Relaxed structures: HfTi5N6

Biaxial strain was applied to HfTi5N6 in the (001) plane. Positive strain is tensile. Indices refer to the conventional cell of the ordered crystal (P2/m). On the cubic axes of the simpler crystal in which Ti and Hf aren't told apart, (001) is of the type {111}. The atoms and the rest of the lattice relaxed, so that the only stress is the imposed one.

HfTi5N6 (P2/m), relaxed in MS2 (VASP):
{"group": "P2/m", "cell": {"a": 5.253, "b": 3.033, "c": 7.414, "beta": 90.01}, "sites": [["Hf", "1e", 0.5, 0.5, 0], ["N", "1c", 0, 0, 0.5], ["N", "1h", 0.5, 0.5, 0.5], ["N", "2m", 0.3296, 0, 0.8261], ["N", "2n", 0.1625, 0.5, 0.1702], ["Ti", "1a", 0, 0, 0], ["Ti", "2m", 0.3285, 0, 0.3398], ["Ti", "2n", 0.1622, 0.5, 0.6638]]}

HfTi5N6 (P2/m), -1.2% biaxial strain in the (001) plane, relaxed in PBEsol (VASP):
{"group": "P2/m", "cell": {"a": 5.161, "b": 2.983, "c": 7.434, "beta": 90.03}, "sites": [["Hf", "1e", 0.5, 0.5, 0], ["N", "1c", 0, 0, 0.5], ["N", "1h", 0.5, 0.5, 0.5], ["N", "2m", 0.3285, 0, 0.8251], ["N", "2n", 0.1614, 0.5, 0.1709], ["Ti", "1a", 0, 0, 0], ["Ti", "2m", 0.329, 0, 0.3398], ["Ti", "2n", 0.1626, 0.5, 0.6635]]}

HfTi5N6 (P2/m), -2.4% biaxial strain in the (001) plane, relaxed in PBEsol (VASP):
{"group": "P2/m", "cell": {"a": 5.098, "b": 2.947, "c": 7.503, "beta": 90.03}, "sites": [["Hf", "1e", 0.5, 0.5, 0], ["N", "1c", 0, 0, 0.5], ["N", "1h", 0.5, 0.5, 0.5], ["N", "2m", 0.3284, 0, 0.8244], ["N", "2n", 0.1612, 0.5, 0.1713], ["Ti", "1a", 0, 0, 0], ["Ti", "2m", 0.3297, 0, 0.3393], ["Ti", "2n", 0.1633, 0.5, 0.6636]]}

HfTi5N6 (P2/m), -3.6% biaxial strain in the (001) plane, relaxed in PBEsol (VASP):
{"group": "P2/m", "cell": {"a": 5.036, "b": 2.911, "c": 7.573, "beta": 90.04}, "sites": [["Hf", "1e", 0.5, 0.5, 0], ["N", "1c", 0, 0, 0.5], ["N", "1h", 0.5, 0.5, 0.5], ["N", "2m", 0.3282, 0, 0.8237], ["N", "2n", 0.161, 0.5, 0.1717], ["Ti", "1a", 0, 0, 0], ["Ti", "2m", 0.3304, 0, 0.3388], ["Ti", "2n", 0.1639, 0.5, 0.6636]]}

HfTi5N6 (P2/m), -3.6% biaxial strain in the (001) plane, relaxed in MS2 (VASP):
{"group": "P2/m", "cell": {"a": 5.063, "b": 2.924, "c": 7.62, "beta": 90.06}, "sites": [["Hf", "1e", 0.5, 0.5, 0], ["N", "1c", 0, 0, 0.5], ["N", "1h", 0.5, 0.5, 0.5], ["N", "2m", 0.3289, 0, 0.8239], ["N", "2n", 0.1617, 0.5, 0.1714], ["Ti", "1a", 0, 0, 0], ["Ti", "2m", 0.3305, 0, 0.3382], ["Ti", "2n", 0.164, 0.5, 0.6636]]}

HfTi5N6 (P2/m), -3.6% biaxial strain in the (001) plane, other dimensions held, relaxed in PBEsol (VASP):
{"group": "P2/m", "cell": {"a": 5.036, "b": 2.911, "c": 7.367, "beta": 90.02}, "sites": [["Hf", "1e", 0.5, 0.5, 0], ["N", "1c", 0, 0, 0.5], ["N", "1h", 0.5, 0.5, 0.5], ["N", "2m", 0.3276, 0, 0.8237], ["N", "2n", 0.1604, 0.5, 0.1716], ["Ti", "1a", 0, 0, 0], ["Ti", "2m", 0.3301, 0, 0.3387], ["Ti", "2n", 0.1638, 0.5, 0.6629]]}
